Relaxed structures: Ti5Mo3

A uniaxial stress strained Ti5Mo3 along [001]. Positive strain is tensile. The atoms and the rest of the lattice relaxed, so that the only stress is the imposed one.

Ti5Mo3 (P4/mmm), relaxed in PBEsol (our DFT code):
{"group": "P4/mmm", "cell": {"a": 3.182, "c": 12.45}, "sites": [["Mo", "1b", 0, 0, 0.5], ["Mo", "2h", 0.5, 0.5, 0.1281], ["Ti", "1a", 0, 0, 0], ["Ti", "2g", 0, 0, 0.2379], ["Ti", "2h", 0.5, 0.5, 0.3841]]}

Ti5Mo3 (P4/mmm), relaxed in LDA (VASP):
{"group": "P4/mmm", "cell": {"a": 3.152, "c": 12.319}, "sites": [["Mo", "1b", 0, 0, 0.5], ["Mo", "2h", 0.5, 0.5, 0.1285], ["Ti", "1a", 0, 0, 0], ["Ti", "2g", 0, 0, 0.2389], ["Ti", "2h", 0.5, 0.5, 0.3837]]}

Ti5Mo3 (P4/mmm), relaxed in MS-B86bl (VASP):
{"group": "P4/mmm", "cell": {"a": 3.222, "c": 12.57}, "sites": [["Mo", "1b", 0, 0, 0.5], ["Mo", "2h", 0.5, 0.5, 0.1278], ["Ti", "1a", 0, 0, 0], ["Ti", "2g", 0, 0, 0.236], ["Ti", "2h", 0.5, 0.5, 0.3848]]}

Ti5Mo3 (P4/mmm), -0.75% uniaxial strain along [001], relaxed in r2SCAN (our DFT code):
{"group": "P4/mmm", "cell": {"a": 3.231, "c": 12.442}, "sites": [["Mo", "1b", 0, 0, 0.5], ["Mo", "2h", 0.5, 0.5, 0.1287], ["Ti", "1a", 0, 0, 0], ["Ti", "2g", 0, 0, 0.236], ["Ti", "2h", 0.5, 0.5, 0.3847]]}

Ti5Mo3 (P4/mmm), -0.75% uniaxial strain along [001], relaxed in PBEsol (our DFT code):
{"group": "P4/mmm", "cell": {"a": 3.191, "c": 12.356}, "sites": [["Mo", "1b", 0, 0, 0.5], ["Mo", "2h", 0.5, 0.5, 0.1284], ["Ti", "1a", 0, 0, 0], ["Ti", "2g", 0, 0, 0.238], ["Ti", "2h", 0.5, 0.5, 0.384]]}

Ti5Mo3 (P4/mmm), -0.75% uniaxial strain along [001], relaxed in MS-B86bl (VASP):
{"group": "P4/mmm", "cell": {"a": 3.231, "c": 12.467}, "sites": [["Mo", "1b", 0, 0, 0.5], ["Mo", "2h", 0.5, 0.5, 0.1281], ["Ti", "1a", 0, 0, 0], ["Ti", "2g", 0, 0, 0.2362], ["Ti", "2h", 0.5, 0.5, 0.3846]]}

Ti5Mo3 (P4/mmm), -0.75% uniaxial strain along [001], relaxed in HSE06 (our DFT code):
{"group": "P4/mmm", "cell": {"a": 3.243, "c": 12.372}, "sites": [["Mo", "1b", 0, 0, 0.5], ["Mo", "2h", 0.5, 0.5, 0.1297], ["Ti", "1a", 0, 0, 0], ["Ti", "2g", 0, 0, 0.2319], ["Ti", "2h", 0.5, 0.5, 0.3857]]}

Ti5Mo3 (P4/mmm), -1.5% uniaxial strain along [001], relaxed in r2SCAN (our DFT code):
{"group": "P4/mmm", "cell": {"a": 3.239, "c": 12.348}, "sites": [["Mo", "1b", 0, 0, 0.5], ["Mo", "2h", 0.5, 0.5, 0.1291], ["Ti", "1a", 0, 0, 0], ["Ti", "2g", 0, 0, 0.2364], ["Ti", "2h", 0.5, 0.5, 0.3844]]}

Ti5Mo3 (P4/mmm), -1.5% uniaxial strain along [001], relaxed in PBEsol (our DFT code):
{"group": "P4/mmm", "cell": {"a": 3.2, "c": 12.263}, "sites": [["Mo", "1b", 0, 0, 0.5], ["Mo", "2h", 0.5, 0.5, 0.1287], ["Ti", "1a", 0, 0, 0], ["Ti", "2g", 0, 0, 0.2382], ["Ti", "2h", 0.5, 0.5, 0.3838]]}

Ti5Mo3 (P4/mmm), -1.5% uniaxial strain along [001], relaxed in MS-B86bl (VASP):
{"group": "P4/mmm", "cell": {"a": 3.238, "c": 12.373}, "sites": [["Mo", "1b", 0, 0, 0.5], ["Mo", "2h", 0.5, 0.5, 0.1285], ["Ti", "1a", 0, 0, 0], ["Ti", "2g", 0, 0, 0.2369], ["Ti", "2h", 0.5, 0.5, 0.384]]}

Ti5Mo3 (P4/mmm), -1.5% uniaxial strain along [001], relaxed in HSE06 (our DFT code):
{"group": "P4/mmm", "cell": {"a": 3.251, "c": 12.278}, "sites": [["Mo", "1b", 0, 0, 0.5], ["Mo", "2h", 0.5, 0.5, 0.1302], ["Ti", "1a", 0, 0, 0], ["Ti", "2g", 0, 0, 0.2326], ["Ti", "2h", 0.5, 0.5, 0.3852]]}

Ti5Mo3 (P4/mmm), -2.25% uniaxial strain along [001], relaxed in r2SCAN (our DFT code):
{"group": "P4/mmm", "cell": {"a": 3.248, "c": 12.254}, "sites": [["Mo", "1b", 0, 0, 0.5], ["Mo", "2h", 0.5, 0.5, 0.1293], ["Ti", "1a", 0, 0, 0], ["Ti", "2g", 0, 0, 0.2368], ["Ti", "2h", 0.5, 0.5, 0.3841]]}

Ti5Mo3 (P4/mmm), -2.25% uniaxial strain along [001], relaxed in PBEsol (our DFT code):
{"group": "P4/mmm", "cell": {"a": 3.209, "c": 12.169}, "sites": [["Mo", "1b", 0, 0, 0.5], ["Mo", "2h", 0.5, 0.5, 0.129], ["Ti", "1a", 0, 0, 0], ["Ti", "2g", 0, 0, 0.2385], ["Ti", "2h", 0.5, 0.5, 0.3836]]}

Ti5Mo3 (P4/mmm), -2.25% uniaxial strain along [001], relaxed in LDA (VASP):
{"group": "P4/mmm", "cell": {"a": 3.179, "c": 12.042}, "sites": [["Mo", "1b", 0, 0, 0.5], ["Mo", "2h", 0.5, 0.5, 0.1293], ["Ti", "1a", 0, 0, 0], ["Ti", "2g", 0, 0, 0.2395], ["Ti", "2h", 0.5, 0.5, 0.3833]]}

Ti5Mo3 (P4/mmm), -2.25% uniaxial strain along [001], relaxed in MS-B86bl (VASP):
{"group": "P4/mmm", "cell": {"a": 3.246, "c": 12.279}, "sites": [["Mo", "1b", 0, 0, 0.5], ["Mo", "2h", 0.5, 0.5, 0.1288], ["Ti", "1a", 0, 0, 0], ["Ti", "2g", 0, 0, 0.2373], ["Ti", "2h", 0.5, 0.5, 0.3838]]}

Ti5Mo3 (P4/mmm), -2.25% uniaxial strain along [001], relaxed in HSE06 (our DFT code):
{"group": "P4/mmm", "cell": {"a": 3.259, "c": 12.185}, "sites": [["Mo", "1b", 0, 0, 0.5], ["Mo", "2h", 0.5, 0.5, 0.1306], ["Ti", "1a", 0, 0, 0], ["Ti", "2g", 0, 0, 0.2333], ["Ti", "2h", 0.5, 0.5, 0.3846]]}

Ti5Mo3 (P4/mmm), -2.25% uniaxial strain along [001], other dimensions held, relaxed in r2SCAN (our DFT code):
{"group": "P4/mmm", "cell": {"a": 3.222, "c": 12.254}, "sites": [["Mo", "1b", 0, 0, 0.5], ["Mo", "2h", 0.5, 0.5, 0.1292], ["Ti", "1a", 0, 0, 0], ["Ti", "2g", 0, 0, 0.2373], ["Ti", "2h", 0.5, 0.5, 0.384]]}

Ti5Mo3 (P4/mmm), -2.25% uniaxial strain along [001], other dimensions held, relaxed in PBEsol (our DFT code):
{"group": "P4/mmm", "cell": {"a": 3.182, "c": 12.169}, "sites": [["Mo", "1b", 0, 0, 0.5], ["Mo", "2h", 0.5, 0.5, 0.1288], ["Ti", "1a", 0, 0, 0], ["Ti", "2g", 0, 0, 0.2391], ["Ti", "2h", 0.5, 0.5, 0.3834]]}

Ti5Mo3 (P4/mmm), -2.25% uniaxial strain along [001], other dimensions held, relaxed in MS-B86bl (VASP):
{"group": "P4/mmm", "cell": {"a": 3.223, "c": 12.279}, "sites": [["Mo", "1b", 0, 0, 0.5], ["Mo", "2h", 0.5, 0.5, 0.1287], ["Ti", "1a", 0, 0, 0], ["Ti", "2g", 0, 0, 0.2378], ["Ti", "2h", 0.5, 0.5, 0.3837]]}

Ti5Mo3 (P4/mmm), -2.25% uniaxial strain along [001], other dimensions held, relaxed in HSE06 (our DFT code):
{"group": "P4/mmm", "cell": {"a": 3.236, "c": 12.185}, "sites": [["Mo", "1b", 0, 0, 0.5], ["Mo", "2h", 0.5, 0.5, 0.1303], ["Ti", "1a", 0, 0, 0], ["Ti", "2g", 0, 0, 0.2338], ["Ti", "2h", 0.5, 0.5, 0.3848]]}
